Relaxed structures: CoCO3

In CoCO3, the spins of the Co atoms were started parallel, alternating in sign from one plane of Co to the next, or absent. The atoms, the lattice and the sizes of the moments relaxed in each state.

CoCO3 (R-3c), spins ferromagnetic, relaxed in PBE (VASP):
{"group": "R-3c", "cell": {"a": 4.692, "c": 15.005}, "sites": [["C", "6a", 0, 0, 0.25], ["Co", "6b", 0, 0, 0], ["O", "18e", 0, 0.2769, 0.25]]}

CoCO3 (R-3c), spins ferromagnetic, relaxed in LDA (Quantum ESPRESSO):
{"group": "R-3c", "cell": {"a": 4.556, "c": 14.259}, "sites": [["C", "6a", 0, 0, 0.25], ["Co", "6b", 0, 0, 0], ["O", "18e", 0, 0.2823, 0.75]]}

CoCO3 (R-3c), spins alternating (0001) planes, relaxed in PBE (VASP):
{"group": "R-3c", "cell": {"a": 4.688, "c": 15.023}, "sites": [["C", "6a", 0, 0, 0.25], ["Co", "6b", 0, 0, 0], ["O", "18e", 0, 0.2772, 0.75]]}

CoCO3 (started in R-3c), spins alternating (10-10) planes, relaxed in PBE (VASP):
{"group": "C2/c", "cell": {"a": 8.112, "b": 4.695, "c": 5.691, "beta": 118.44}, "sites": [["C", "4e", 0, 0.25, 0.75], ["Co", "4d", 0.25, 0.25, 0.5], ["O", "4e", 0, 0.0265, 0.25], ["O", "8f", 0.1387, 0.3885, 0.7498]]}

CoCO3 (R-3c), no spin, relaxed in PBE (VASP):
{"group": "R-3c", "cell": {"a": 4.554, "c": 14.58}, "sites": [["C", "6a", 0, 0, 0.25], ["Co", "6b", 0, 0, 0], ["O", "18e", 0, 0.2861, 0.25]]}

CoCO3 (R-3c), no spin, relaxed in LDA (Quantum ESPRESSO):
{"group": "R-3c", "cell": {"a": 4.445, "c": 13.922}, "sites": [["C", "6a", 0, 0, 0.25], ["Co", "6b", 0, 0, 0], ["O", "18e", 0, 0.2903, 0.75]]}
